Crystal record: CuGaSn (F-43m)

This crystal was built from NiGaSn (F-43m) by replacing Ni by Cu.

How was it computed?
The DFT code relaxed the cell in r2SCAN, with the DFT code's soft PAW datasets, plane waves to 500 eV, Gaussian smearing of 0.1 eV. A copy was also relaxed with PBEsol.

Computing times, on virtual CPUs of a shared AMD EPYC server
Method | k-points | One run
r2SCAN | 11×11×11 | 25 s on 1 CPU
PBEsol | 11×11×11 | 13 s on 1 CPU
r2SCAN+rVV10 | 11×11×11 | 14 s on 1 CPU
HSE06 | 9×9×9 | 28 s on 4 CPUs
One run is the wall time to compute the 3-atom cell from scratch, at fixed geometry with those k-points, plus any analysis of its bands, orbitals and charges, which differs between methods.

The plasma energy is the unscreened one, from the bands' slopes on the Fermi surface, which was sampled on a fine grid of its own, and not on the k-mesh. It is not the plasmon's energy, which is shifted by transitions between bands. Among metals that have been measured, Drude fits to optical data mostly come within 10% of such values for simple and noble metals. They are up to about 40% lower for transition metals and their compounds, and lower still for strongly correlated ones. The resistivity is only the part that phonons cause in a perfect, ordered crystal, by the Boltzmann equation with harmonic phonons and no thermal expansion. In tests, half of 74 compounds measured 1.1 to 2 times r2SCAN's value, or 1.2 to 2.1 times PBEsol's, in part from their defects. A quarter measured more, carbides often several times as much, and a few about a third less than was computed.

Where are the atoms?
The crystal is cubic (F-43m). Its primitive cell in extended XYZ format, in Å:
3
Lattice="0 3.0497 3.0497 3.0497 0 3.0497 3.0497 3.0497 0" pbc="T T T"
Cu 0 0 0
Ga 4.575 4.575 4.575
Sn 1.525 1.525 1.525

What does the calculation predict?
Method | Formation energy (eV/atom) | Volume per atom (Å³) | Resistivity from phonons at 300 K (mean over directions), in μΩ cm | Drude plasma energy (mean over directions), in eV
r2SCAN | 0.007 | 18.91 | 9.1 | 8.17
PBEsol | −0.050 | 18.71 | 8.8 | 8.29

It has no band gap in r2SCAN, and the states at the Fermi level are mainly Sn p and Ga p. It has none in HSE06 either.

What is known of its stability?
At 0 K, r2SCAN finds no imaginary vibration in a supercell of 192 atoms.